Computed properties of Fe6CrMo2Mn3 (Immm)

This crystal was built from V2CrMn (Fm-3m) by replacing V by Fe, then replacing 66.7% of the Cr by Mo in an ordered pattern.

How was it computed?
PBEsol: plane-wave DFT, gave the structure
PET-OMat-S: machine-learned potential, relaxed for itself

Computing times, on virtual CPUs of a shared AMD EPYC server
Method | k-points | One run
PBEsol | 8×8×8 | 93 s on 2 CPUs
r2SCAN | 8×8×8 | 2.5 min on 2 CPUs
PET-OMat-S | n/a | under 1 s on 1 CPU
PBEsol+DMFT (w2dynamics) | 8×8×8 | not given
One run is the wall time to compute the 12-atom cell from scratch, at fixed geometry with those k-points, plus any analysis of its bands, orbitals and charges, which differs between methods. DMFT's k-points and times are for primitive cells, which can have fewer atoms, and one run covers its bands and all the iterations of its loop.

The formation energy's elemental references include antiferromagnetic fcc Mn. The density of states is a broadened average over interpolated bands, and can be 20% or more from the value at the Fermi level itself. Bulk Fe6CrMo2Mn3 was computed with parallel spins. At its relaxed geometry under PBEsol, one antiparallel start ends about 35 meV per magnetic atom higher, and no other order was tried.

Where are the atoms?
The crystal is orthorhombic (Immm). Its primitive cell in POSCAR format:
Fe6CrMo2Mn3
1.0
0 -2.8446 2.8446
-5.716 0 0
-2.858 -5.69 -2.8454
Fe Mo Cr Mn
6 2 1 3
Direct
0.1667 0.9059 0.6667
0.5035 0.2595 0.9929
0.8298 0.5858 0.3404
0.5035 0.7476 0.9929
0.8298 0.0738 0.3404
0.1667 0.4274 0.6667
0.0012 0.0012 0.9977
0.3322 0.3322 0.3356
0.6667 0.6667 0.6667
0.3343 0.8343 0.3315
0.6667 0.1667 0.6667
0.9991 0.4991 0.0019

What does the calculation predict?
Property | PBEsol | PET-OMat-S
Formation energy (eV/atom) | 0.074 | 0.072
Spin moment per atom (μB) | 1.23 | n/a
Volume per atom (Å³) | 11.57 | 12.04
Bulk modulus (GPa) | 249 | 172
Density of states within 0.4 eV of E_F (states/eV per atom) | 0.97 | n/a

It has no band gap in PBEsol. Dynamical mean-field theory (PBEsol+DMFT in w2dynamics; U = 4.5 eV and J = 0.7 eV on Cr d; U = 6.6 eV and J = 0.82 eV on Fe d; U = 6 eV and J = 0.76 eV on Mn d; U = 3.2 eV and J = 0.53 eV on Mo d) describes the paramagnet at 600 K. Such results depend on U and J. The paramagnet is a bad metal, in which d electrons of Mn scatter too strongly to form quasiparticles, so it has no mass enhancement. It has unscreened d moments of up to 3.0 μB.

What is known of its stability?
At 0 K, PBEsol finds no imaginary vibration at the zone centre. In PBEsol it is unstable against its elements.